Nb3VCN3 (Pmm2)

The starting structure is that of NbN (Fm-3m), with 1/4 of the N replaced by C and 1/4 of the Nb replaced by V in one ordered arrangement.

How was it computed?
Structure relaxed by PBE in the program VASP. Relaxed separately: the machine-learned potential PET-OMAD-S.

Computing times, on virtual CPUs of a shared server
Method | k-points | One run
PBE (VASP) | 11×8×6 | 3.2 min on 1 CPU
r2SCAN (VASP) | 11×8×6 | 4.6 min on 2 CPUs
PET-OMAD-S | n/a | under 1 s on 1 CPU
One run is the wall time to compute the 8-atom cell from scratch, at fixed geometry with those k-points, plus any analysis of its bands, orbitals and charges, which differs between methods.

A machine-learned potential finds that this structure, once disturbed, distorts and gains at least 13 meV per atom. The density of states is a broadened average over interpolated bands, and can be 20% or more from the value at the Fermi level itself. The formation energy's elemental references include diamond-cubic C.

What does the calculation predict?
Property | PBE | PET-OMAD-S
Formation energy (eV/atom) | −0.894 | −1.030
Volume per atom (Å³) | 10.47 | 10.21
Density of states at E_F (states/eV per atom) | 0.56 | n/a

It has no band gap in PBE, and the states at the Fermi level are mainly V d and Nb d.

What is known of its stability?
At 0 K, PET-OMAD-S finds it unstable, with imaginary vibration at the zone centre (down to 109i cm⁻¹).

Where are the atoms?
data_Nb3VCN3
_symmetry_space_group_name_H-M 'Pmm2'
_symmetry_Int_Tables_number 25
_cell_length_a 3.085
_cell_length_b 4.374
_cell_length_c 6.209
_cell_angle_alpha 90
_cell_angle_beta 90
_cell_angle_gamma 90
loop_
_atom_site_label
_atom_site_fract_x
_atom_site_fract_y
_atom_site_fract_z
C1 0.5 0.5 0.7605
N1 0 0 0.0051
N2 0 0 0.5055
N3 0.5 0.5 0.2393
V1 0 0.5 0.9744
Nb1 0 0.5 0.5068
Nb2 0.5 0 0.2461
Nb3 0.5 0 0.7624